Relaxed structures: La3AuAg3

Films of La3AuAg3 were cut with (010) or (100) faces. Each has the bulk's composition, and bare surfaces. Indices refer to the conventional cell of the ordered crystal (Imm2). The in-plane lattice was held at the bulk's, and all atoms relaxed.

The (010) surface of La3AuAg3 (Imm2), 9.4 Å film, relaxed in r2SCAN:
28
Lattice="20.7476 0 0 0 3.9004 0 0 0 20.067" pbc="T T F"
Ag 0.925 1.95 6.386
Ag 15.557 0 6.452
La 18.171 1.95 6.519
Ag 6.812 1.95 6.62
La 10.397 1.95 6.604
Au 12.802 0 6.674
La 3.791 0 6.907
La 0.062 0 8.715
Ag 17.208 0 8.727
La 14.103 1.95 8.81
Ag 11.075 0 8.919
Au 2.477 1.95 8.9
La 7.713 0 8.959
Ag 5.251 1.95 9.003
Ag 15.625 0 11.064
Ag 0.702 1.95 11.148
La 18.087 1.95 11.108
Au 12.851 0 11.167
La 3.729 0 11.257
Ag 6.834 1.95 11.339
La 10.436 1.95 11.352
La 14.165 1.95 13.16
Ag 17.186 0 13.447
Au 2.428 1.95 13.393
La 0.023 0 13.463
La 7.797 0 13.548
Ag 5.183 1.95 13.614
Ag 11.299 0 13.681

The (010) surface of La3AuAg3 (Imm2), 9.4 Å film, relaxed in PBEsol:
28
Lattice="20.4633 0 0 0 3.7112 0 0 0 20.067" pbc="T T F"
Ag 15.345 0 6.45
Ag 0.963 1.856 6.39
La 17.979 1.856 6.526
Au 12.614 0 6.643
Ag 6.693 1.856 6.611
La 10.186 1.856 6.584
La 3.765 0 6.846
Ag 16.933 0 8.74
La 20.453 0 8.714
La 13.906 1.856 8.797
Ag 10.967 0 8.917
Au 2.44 1.856 8.89
La 7.657 0 8.958
Ag 5.176 1.856 8.991
Ag 15.407 0 11.076
La 17.888 1.856 11.109
Au 12.672 0 11.177
Ag 0.735 1.856 11.15
La 3.675 0 11.27
Ag 6.701 1.856 11.327
La 10.222 1.856 11.353
La 13.997 1.856 13.221
Au 2.382 1.856 13.424
La 7.748 0 13.541
Ag 16.925 0 13.456
La 20.417 0 13.483
Ag 5.113 1.856 13.617
Ag 11.194 0 13.677
